Crystal record: Pb2CdSnTe4 (I4/mmm)

Pb2CdSnTe4 was modelled from Pb2CdSnTe4 (P4mm; itself made from PbTe by substitution) by rearranging the Cd and Pb atoms into a pattern of space group I4mm.

How was it computed?
r2SCAN: meta-GGA DFT (VASP), gave the structure
PBEsol: plane-wave DFT (VASP), relaxed for itself
PET-MAD-S 1.6: machine-learned potential, relaxed for itself

Computing times, on virtual CPUs of a shared Intel Xeon server
Method | k-points | One run
r2SCAN (VASP) | 5×5×5 | not given
r2SCAN (GPAW) | 5×5×5 | 79 min on 8 CPUs
PBEsol (VASP) | 5×5×5 | not given
MS-B86bl (VASP) | 5×5×5 | not given
PET-MAD-S 1.6 | n/a | under 1 s on 1 CPU
One run is the wall time to compute the 16-atom cell from scratch, at fixed geometry with those k-points, plus any analysis of its bands, orbitals and charges, which differs between methods.

A machine-learned potential finds that this structure, once disturbed, distorts and gains at least 7 meV per atom. The density of states is a broadened average over interpolated bands, and can be 20% or more from the value at the Fermi level itself.

Where are the atoms?
data_Pb2CdSnTe4
_symmetry_space_group_name_H-M 'I4/mmm'
_symmetry_Int_Tables_number 139
_cell_length_a 6.404
_cell_length_b 6.404
_cell_length_c 25.413
_cell_angle_alpha 90
_cell_angle_beta 90
_cell_angle_gamma 90
loop_
_atom_site_label
_atom_site_fract_x
_atom_site_fract_y
_atom_site_fract_z
Cd1 0 0 0.1229
Pb1 0 0 0.3729
Sn1 0 0.5 0.25
Te1 0 0 0.2423
Te2 0 0.5 0.1263
Te3 0 0 0
Te4 0 0 0.5
Pb2 0 0.5 0

What does the calculation predict?
Property | Method and value
Formation energy (eV/atom) | r2SCAN gives −0.404, PBEsol gives −0.308, PET-MAD-S 1.6 gives −0.422
Volume per atom (Å³) | r2SCAN gives 32.57, PBEsol gives 31.26, PET-MAD-S 1.6 gives 32.71
Density of states within 0.4 eV of E_F (states/eV per atom) | r2SCAN gives 0.13, PBEsol gives 0.19

It has no band gap in r2SCAN, and the states at the Fermi level are mainly Te p and Sn s. With 6×6×6 k-points in place of 5×5×5, r2SCAN gives a density of states within 0.4 eV of E_F of 0.11 states/eV per atom.

What is known of its stability?
At 0 K, PET-MAD-S 1.6 finds it unstable, with imaginary vibration at the zone centre (down to 35i cm⁻¹). In r2SCAN another ordering, of space group Imm2, lies 2 meV/atom lower.